Relaxed structures: Sb4SeTe5

In Sb4SeTe5, every Sb atom was replaced by Sc or Bi. Each began in the structure of Sb4SeTe5, and the atoms and the lattice relaxed within its symmetry.

Sb4SeTe5 (Cm), unstable to distortion according to a learned potential, relaxed in PBE+D3(BJ) (VASP):
{"group": "Cm", "cell": {"a": 14.966, "b": 4.196, "c": 9.654, "beta": 95.16}, "sites": [["Sb", "2a", 0.0139, 0, 0.783], ["Sb", "2a", 0.2342, 0, 0.2029], ["Sb", "2a", 0.2692, 0.5, 0.8089], ["Sb", "2a", 0.4769, 0.5, 0.2135], ["Se", "2a", 0.3321, 0.5, 0.3565], ["Te", "2a", 0.077, 0.5, 0.3744], ["Te", "2a", 0.1347, 0.5, 0.0053], ["Te", "2a", 0.1718, 0, 0.6304], ["Te", "2a", 0.3689, 0, 0.0074], ["Te", "2a", 0.4213, 0, 0.6177]]}

Sc4SeTe5 (Cm), relaxed in PBE+D3(BJ) (VASP):
{"group": "Cm", "cell": {"a": 14.399, "b": 3.859, "c": 9.639, "beta": 94.63}, "sites": [["Sc", "2a", 0.0507, 0, 0.8143], ["Sc", "2a", 0.2068, 0, 0.2347], ["Sc", "2a", 0.2985, 0.5, 0.7753], ["Sc", "2a", 0.4446, 0.5, 0.1954], ["Se", "2a", 0.3136, 0.5, 0.3559], ["Te", "2a", 0.0627, 0.5, 0.3367], ["Te", "2a", 0.1479, 0.5, 0.9922], ["Te", "2a", 0.1823, 0, 0.6228], ["Te", "2a", 0.3565, 0, 0.0102], ["Te", "2a", 0.4365, 0, 0.6626]]}

Bi4SeTe5 (Cm), unstable to distortion according to a learned potential, relaxed in PBE+D3(BJ) (VASP):
{"group": "Cm", "cell": {"a": 15.376, "b": 4.267, "c": 9.731, "beta": 94.0}, "sites": [["Bi", "2a", 0.0188, 0, 0.7885], ["Bi", "2a", 0.2317, 0, 0.2134], ["Bi", "2a", 0.2716, 0.5, 0.7968], ["Bi", "2a", 0.474, 0.5, 0.2109], ["Se", "2a", 0.3287, 0.5, 0.3645], ["Te", "2a", 0.0744, 0.5, 0.3745], ["Te", "2a", 0.1355, 0.5, 0.0035], ["Te", "2a", 0.1737, 0, 0.6211], ["Te", "2a", 0.3671, 0, 0.0063], ["Te", "2a", 0.4246, 0, 0.6205]]}
